Relaxed structures: Zn2Al3

Films of Zn2Al3 with (010) faces were cut to different thicknesses. Each has the bulk's composition, and bare surfaces. Indices refer to the conventional cell of the ordered crystal (C2/m). On the cubic axes of the simpler crystal in which Al and Zn aren't told apart, (010) is of the type {110}. The in-plane lattice was held at the bulk's, and all atoms relaxed.

Zn2Al3 (Immm), relaxed in PBEsol (VASP):
{"group": "Immm", "cell": {"a": 2.782, "b": 3.922, "c": 14.24}, "sites": [["Al", "2c", 0, 0, 0.5], ["Al", "4i", 0, 0, 0.3019], ["Zn", "4i", 0, 0, 0.0992]]}

The (010) surface of Zn2Al3 (Immm), 7.1 Å film, relaxed in PBEsol (VASP):
5
Lattice="3.9223 0.0033 0 -0.0029 2.7828 0 0 0 18.6188" pbc="T T F"
Al 0 0 6.567
Zn 1.96 1.393 7.905
Al 0 0 9.309
Zn 1.96 1.393 10.713
Al 0 0 12.052

The (010) surface of Zn2Al3 (Immm), 14.2 Å film, relaxed in PBEsol (VASP):
10
Lattice="3.9223 0.0033 0 -0.0029 2.7828 0 0 0 25.7198" pbc="T T F"
Al 0 0 6.599
Zn 1.96 1.393 7.879
Al 0 0 9.347
Zn 1.96 1.393 10.72
Al 0 0 12.133
Al 1.96 1.393 13.587
Zn 0 0 15
Al 1.96 1.393 16.373
Zn 0 0 17.84
Al 1.96 1.393 19.121

The (010) surface of Zn2Al3 (Immm), 21.3 Å film, relaxed in PBEsol (VASP):
15
Lattice="3.9223 0.0033 0 -0.0029 2.7828 0 0 0 32.8208" pbc="T T F"
Al 0 0 6.588
Zn 1.96 1.393 7.89
Al 0 0 9.334
Zn 1.96 1.393 10.721
Al 0 0 12.129
Al 1.96 1.393 13.6
Zn 0 0 14.992
Al 1.96 1.393 16.41
Zn 0 0 17.829
Al 1.96 1.393 19.221
Al 0 0 20.692
Zn 1.96 1.393 22.099
Al 0 0 23.487
Zn 1.96 1.393 24.931
Al 0 0 26.232
